Relaxed structures: Pd4Ge

One point defect at a time was put into Pd4Ge: Pd-on-Ge antisite; Pd vacancy (next to 2 Ge and 9 Pd); H interstitial. The perfect cell has 30 atoms. Its lattice was held, and the atoms relaxed.

Pd4Ge (Cmmm), relaxed in PBEsol:
{"group": "Cmmm", "cell": {"a": 3.99, "b": 9.924, "c": 3.906}, "sites": [["Ge", "2a", 0, 0, 0], ["Pd", "4i", 0, 0.3516, 0], ["Pd", "4j", 0, 0.15, 0.5]]}

A neutral Pd-on-Ge antisite in Pd4Ge (Cmmm), 30-atom cell, relaxed in r2SCAN:
{"group": "Immm", "cell": {"a": 7.86, "b": 9.996, "c": 12.064}, "sites": [["Ge", "2b", 0, 0.5, 0.5], ["Ge", "4i", 0, 0, 0.3285], ["Ge", "4j", 0, 0.5, 0.1669], ["Pd", "2a", 0, 0, 0], ["Pd", "4g", 0, 0.3527, 0], ["Pd", "4h", 0, 0.1414, 0.5], ["Pd", "8l", 0, 0.1562, 0.1699], ["Pd", "8l", 0, 0.3532, 0.3334], ["Pd", "8n", 0.2402, 0.3412, 0.5], ["Pd", "16o", 0.2496, 0.1485, 0.3335]]}

A neutral Pd-on-Ge antisite in Pd4Ge (Cmmm), 30-atom cell, relaxed in PBEsol:
{"group": "Immm", "cell": {"a": 7.812, "b": 9.924, "c": 11.971}, "sites": [["Ge", "2b", 0, 0.5, 0.5], ["Ge", "4i", 0, 0, 0.328], ["Ge", "4j", 0, 0.5, 0.1675], ["Pd", "2a", 0, 0, 0], ["Pd", "4g", 0, 0.3528, 0], ["Pd", "4h", 0, 0.1423, 0.5], ["Pd", "8l", 0, 0.1572, 0.169], ["Pd", "8l", 0, 0.352, 0.3339], ["Pd", "8n", 0.2416, 0.3406, 0.5], ["Pd", "16o", 0.2493, 0.1489, 0.3332]]}

A neutral Pd vacancy (next to 2 Ge and 9 Pd) in Pd4Ge (Cmmm), 30-atom cell, relaxed in r2SCAN:
{"group": "Imm2", "cell": {"a": 7.86, "b": 12.064, "c": 9.996}, "sites": [["Ge", "2a", 0, 0, 0.5018], ["Ge", "2b", 0, 0.5, 0.0018], ["Ge", "4d", 0, 0.1635, 0.9968], ["Ge", "4d", 0, 0.3328, 0.5004], ["Pd", "2a", 0, 0, 0.1458], ["Pd", "2b", 0, 0.5, 0.3529], ["Pd", "2b", 0, 0.5, 0.6472], ["Pd", "4c", 0.2492, 0, 0.6513], ["Pd", "4c", 0.25, 0.5, 0.8515], ["Pd", "4d", 0, 0.1659, 0.6495], ["Pd", "4d", 0, 0.167, 0.3526], ["Pd", "4d", 0, 0.3326, 0.1473], ["Pd", "4d", 0, 0.3331, 0.8528], ["Pd", "8e", 0.247, 0.1645, 0.8502], ["Pd", "8e", 0.2489, 0.1664, 0.1485]]}

A neutral Pd vacancy (next to 2 Ge and 9 Pd) in Pd4Ge (Cmmm), 30-atom cell, relaxed in PBEsol:
{"group": "Imm2", "cell": {"a": 7.812, "b": 11.971, "c": 9.924}, "sites": [["Ge", "2a", 0, 0, 0.0022], ["Ge", "2b", 0, 0.5, 0.5022], ["Ge", "4d", 0, 0.1673, 0.5007], ["Ge", "4d", 0, 0.3386, 0.9952], ["Pd", "2a", 0, 0, 0.3518], ["Pd", "2a", 0, 0, 0.6482], ["Pd", "2b", 0, 0.5, 0.1487], ["Pd", "4c", 0.2492, 0.5, 0.6524], ["Pd", "4c", 0.2497, 0, 0.8512], ["Pd", "4d", 0, 0.167, 0.8521], ["Pd", "4d", 0, 0.1681, 0.1473], ["Pd", "4d", 0, 0.3332, 0.352], ["Pd", "4d", 0, 0.334, 0.6509], ["Pd", "8e", 0.2482, 0.3347, 0.8491], ["Pd", "8e", 0.2485, 0.3339, 0.1489]]}

A neutral H interstitial in Pd4Ge (Cmmm), 30-atom cell, relaxed in r2SCAN:
{"group": "Imm2", "cell": {"a": 7.86, "b": 12.064, "c": 9.996}, "sites": [["Ge", "4c", 0.2474, 0.5, 0.2406], ["Ge", "8e", 0.2495, 0.3325, 0.7439], ["H", "2a", 0, 0, 0.074], ["Pd", "2a", 0, 0, 0.5946], ["Pd", "2a", 0, 0, 0.8866], ["Pd", "2b", 0, 0.5, 0.0915], ["Pd", "2b", 0, 0.5, 0.3915], ["Pd", "4c", 0.2496, 0.5, 0.5956], ["Pd", "4c", 0.2497, 0, 0.3906], ["Pd", "4d", 0, 0.1661, 0.0933], ["Pd", "4d", 0, 0.1668, 0.3931], ["Pd", "4d", 0, 0.3328, 0.8926], ["Pd", "4d", 0, 0.3343, 0.5942], ["Pd", "8e", 0.2483, 0.3335, 0.3894], ["Pd", "8e", 0.2498, 0.3328, 0.095]]}

A neutral H interstitial in Pd4Ge (Cmmm), 30-atom cell, relaxed in PBEsol:
{"group": "Imm2", "cell": {"a": 7.812, "b": 11.971, "c": 9.924}, "sites": [["Ge", "4c", 0.2476, 0.5, 0.2407], ["Ge", "8e", 0.2495, 0.3327, 0.7437], ["H", "2a", 0, 0, 0.0784], ["Pd", "2a", 0, 0, 0.5935], ["Pd", "2a", 0, 0, 0.8873], ["Pd", "2b", 0, 0.5, 0.0909], ["Pd", "2b", 0, 0.5, 0.3922], ["Pd", "4c", 0.2489, 0.5, 0.5946], ["Pd", "4c", 0.2498, 0, 0.3914], ["Pd", "4d", 0, 0.1663, 0.0924], ["Pd", "4d", 0, 0.1666, 0.3935], ["Pd", "4d", 0, 0.3329, 0.8931], ["Pd", "4d", 0, 0.334, 0.5933], ["Pd", "8e", 0.2483, 0.3334, 0.3902], ["Pd", "8e", 0.2499, 0.3329, 0.094]]}
